Relaxed structures: TaSi5C6

One point defect at a time was put into TaSi5C6: Si vacancy (site 2 of 5); Si-on-Ta antisite. The perfect cell has 48 atoms. Its lattice was held, and the atoms relaxed.

A neutral Si vacancy (site 2 of 5) in TaSi5C6 (P3m1), 48-atom cell, relaxed in PBE:
{"group": "P3m1", "cell": {"a": 6.269, "c": 15.715}, "sites": [["C", "1a", 0, 0, 0.4559], ["C", "1a", 0, 0, 0.7904], ["C", "1b", "1/3", "2/3", 0.2938], ["C", "1b", "1/3", "2/3", 0.9735], ["C", "1c", "2/3", "1/3", 0.1349], ["C", "1c", "2/3", "1/3", 0.6159], ["C", "3d", 0.0024, 0.5012, 0.7764], ["C", "3d", 0.1668, 0.3336, 0.1341], ["C", "3d", 0.185, 0.3701, 0.612], ["C", "3d", 0.3326, 0.1663, 0.2937], ["C", "3d", 0.3346, 0.1673, 0.9746], ["C", "3d", 0.5008, 0.0016, 0.453], ["Si", "1a", 0, 0, 0.3337], ["Si", "1b", "1/3", "2/3", 0.173], ["Si", "1c", "2/3", "1/3", 0.0134], ["Si", "1c", "2/3", "1/3", 0.4929], ["Si", "3d", 0.1666, 0.3331, 0.0123], ["Si", "3d", 0.1679, 0.3358, 0.4938], ["Si", "3d", 0.333, 0.1665, 0.1731], ["Si", "3d", 0.5003, 0.0007, 0.3328], ["Si", "3d", 0.5013, 0.0027, 0.6554], ["Ta", "1b", "1/3", "2/3", 0.8355], ["Ta", "3d", 0.3346, 0.1673, 0.8379]]}

A neutral Si-on-Ta antisite in TaSi5C6 (P3m1), 48-atom cell, relaxed in PBE:
{"group": "P3m1", "cell": {"a": 6.269, "c": 15.715}, "sites": [["C", "1a", 0, 0, 0.2946], ["C", "1a", 0, 0, 0.9604], ["C", "1b", "1/3", "2/3", 0.1324], ["C", "1b", "1/3", "2/3", 0.6216], ["C", "1c", "2/3", "1/3", 0.4555], ["C", "1c", "2/3", "1/3", 0.7795], ["C", "3d", 0.1553, 0.3105, 0.7798], ["C", "3d", 0.1671, 0.3341, 0.4561], ["C", "3d", 0.3305, 0.1653, 0.1317], ["C", "3d", 0.3335, 0.1668, 0.6177], ["C", "3d", 0.5002, 0.0005, 0.2935], ["C", "3d", 0.5008, 0.0017, 0.9728], ["Si", "1a", 0, 0, 0.1726], ["Si", "1a", 0, 0, 0.8321], ["Si", "1b", "1/3", "2/3", 0.0087], ["Si", "1b", "1/3", "2/3", 0.4973], ["Si", "1c", "2/3", "1/3", 0.3334], ["Si", "1c", "2/3", "1/3", 0.6579], ["Si", "3d", 0.0012, 0.5006, 0.1711], ["Si", "3d", 0.1643, 0.3286, 0.6587], ["Si", "3d", 0.167, 0.3341, 0.3337], ["Si", "3d", 0.3333, 0.1667, 0.0087], ["Si", "3d", 0.3334, 0.1667, 0.4957], ["Ta", "3d", 0.0126, 0.5063, 0.8367]]}
